Pb6Te2SeS3 (C2/m)

Pb6Te2SeS3 was derived from In2TeS (R-3m; itself made from InTe by substitution) by replacing In by Pb, then replacing 33.3% of the Te by Se in an ordered pattern.

Method
PBEsol: plane-wave DFT (VASP), gave the structure
HSE06@PBE: hybrid DFT (GPAW), at the PBEsol geometry
PET-OMAD-S: machine-learned potential, relaxed for itself
GLLB-SC: DFT with a model potential (GPAW), at the PBEsol geometry

Computing times, on virtual CPUs of a shared server
Method | k-points | One run
PBEsol (VASP) | 4×4×4 | not given
GLLB-SC (GPAW) | 4×4×4 | 2.8 min on 2 CPUs
HSE06@PBE (GPAW) | 2×2×2 | 2.4 min on 4 CPUs
PET-OMAD-S | n/a | under 1 s on 1 CPU
One run is the wall time to compute the 12-atom cell from scratch, at fixed geometry with those k-points, plus any analysis of its bands, orbitals and charges, which differs between methods.

Spin-orbit coupling is left out of the properties listed below, though the crystal holds Pb and Te. The formation energy's elemental references include the S8 molecule.

Structure
The crystal is monoclinic, C2/m (No. 12), with a = 7.488 Å, b = 12.988 Å, c = 7.486 Å, β = 109.6°. Its sites are S 4h (0, 0.1727, 1/2), 2d (0, 1/2, 1/2); Pb 8j (0.253, 0.1618, 0.272), 4i (0.232, 0, 0.732); Se 2a (0, 0, 0); Te 4g (0, 0.3345, 0).

Properties
Band gap (eV): PBEsol gives 0.30, HSE06@PBE gives 0.70, GLLB-SC gives 0.96
Formation energy (eV/atom): PBEsol gives −0.470, PET-OMAD-S gives −0.470
Volume per atom (Å³): PBEsol gives 28.58, PET-OMAD-S gives 28.65
Bulk modulus (GPa): PET-OMAD-S gives 47

In PBEsol the gap is nearly direct in this ordered cell; the valence edge is mainly Pb s, S p and Te p; the conduction edge is mainly Pb p.

Stability
At 0 K, PET-OMAD-S finds no imaginary vibration at the zone centre. Its PBEsol energy of mixing from Pb2TeS and Pb2SeS in the R-3m structure is +7 meV/atom.